Computed properties of CoAgSnSb (Pmn21)

This crystal was built from CoAgAlSb (Pmn21; itself made from NiSi by substitution) by replacing Al by Ga, then replacing Ga by Sn.

The DFT code relaxed the cell in PBE, with the DFT code's soft PAW datasets, plane waves to 420 eV, Gaussian smearing of 0.1 eV. That geometry also served for r2SCAN.

Computing times, on virtual CPUs of a shared Intel Xeon (Granite Rapids) server
Method | k-points | One run
PBE | 10×5×7 | 2 min on 6 CPUs
r2SCAN | 10×5×7 | 3.5 min on 4 CPUs
One run is the wall time to compute the 8-atom cell from scratch, at fixed geometry with those k-points, plus any analysis of its bands, orbitals and charges, which differs between methods.

The cell's proportions changed by 44% as it relaxed. The density of states is a broadened average over interpolated bands, and can be 20% or more from the value at the Fermi level itself. The spins were started parallel, and another order may lie lower.

The crystal is orthorhombic (Pmn21). Its primitive cell in extended XYZ format, in Å:
8
Lattice="3.2603 0 0 0 8.7439 0 0 0 5.5461" pbc="T T T"
Sn 1.63 5.553 3.595
Sn 0 3.191 0.822
Co 1.63 1.368 1.947
Co 0 7.376 4.72
Ag 0 2.964 3.587
Ag 1.63 5.78 0.814
Sb 0 8.118 1.964
Sb 1.63 0.625 4.737

In PBE it is unstable against its elements.

Property | PBE | r2SCAN
Formation energy (eV/atom) | 0.131 | n/a
Spin moment per atom (μB) | 0.16 | 0.25
Volume per atom (Å³) | 19.76 | n/a
Density of states at E_F (states/eV per atom) | 0.61 | 0.39

It has no band gap in PBE. The machine-learned potential MACE-MPA-0 has no result, as it relaxes the crystal to another structure.